Computed properties of V2FeNi9 (Immm)

This crystal was derived from VNi3 (I4/mmm) by replacing 33.3% of the V by Fe in an ordered pattern.

r2SCAN: meta-GGA DFT, gave the structure
PBEsol: plane-wave DFT, relaxed for itself
MACE-MPA-0: machine-learned potential, relaxed for itself

Computing times, on virtual CPUs of a shared AMD EPYC server
Method | k-points | One run
r2SCAN | 9×9×9 | 2.7 min on 2 CPUs
PBEsol | 9×9×9 | 2.2 min on 2 CPUs
r2SCAN (second run) | 9×9×9 | 1.7 min on 8 CPUs
MACE-MPA-0 | n/a | under 1 s on 1 CPU
PBEsol+DMFT (w2dynamics) | 10×10×10 | not given
One run is the wall time to compute the 12-atom cell from scratch, at fixed geometry with those k-points, plus any analysis of its bands, orbitals and charges, which differs between methods. DMFT's k-points and times are for primitive cells, which can have fewer atoms, and one run covers its bands and all the iterations of its loop.

r2SCAN tends to overstate a metal's moments. Bulk V2FeNi9 was computed with parallel spins. At its relaxed geometry under PBEsol, the lower of two antiparallel starts ends within 15 meV per magnetic atom, so the true order is left open. That test may not hold for r2SCAN, which finds much larger moments.

data_V2FeNi9
_symmetry_space_group_name_H-M 'Immm'
_symmetry_Int_Tables_number 71
_cell_length_a 3.489
_cell_length_b 7.099
_cell_length_c 10.519
_cell_angle_alpha 90
_cell_angle_beta 90
_cell_angle_gamma 90
loop_
_atom_site_label
_atom_site_fract_x
_atom_site_fract_y
_atom_site_fract_z
Fe1 0 0 0
V1 0 0 0.3322
Ni1 0 0.5 0
Ni2 0.5 0 0.169
Ni3 0 0.2506 0.1666
Ni4 0 0.2483 0.5

At 0 K, r2SCAN finds no imaginary vibration at the zone centre. Its r2SCAN energy of mixing from VNi3 and FeNi3 in the I4/mmm structure is +26 meV/atom.

Formation energy (eV/atom): r2SCAN gives −0.156, PBEsol gives −0.189, MACE-MPA-0 gives −0.176
Spin moment per atom (μB): r2SCAN gives 0.41, PBEsol gives 0.30
Volume per atom (Å³): r2SCAN gives 10.86, PBEsol gives 10.70, MACE-MPA-0 gives 11.32
Bulk modulus (GPa): PBEsol gives 234, MACE-MPA-0 gives 212

It has no band gap in r2SCAN, and the states at the Fermi level are mainly Ni d. The hybrid HSE06 in a DFT program has no result, as its electronic state failed the program's own checks. Dynamical mean-field theory (PBEsol+DMFT in w2dynamics; U = 6.6 eV and J = 0.82 eV on Fe d; U = 8.5 eV and J = 0.93 eV on Ni d; U = 4.9 eV and J = 0.64 eV on V d) describes the paramagnet at 600 K. Such results depend on U and J. The paramagnet is a bad metal, in which d electrons of Fe scatter too strongly to form quasiparticles, so it has no mass enhancement. It has unscreened d moments of up to 2.4 μB.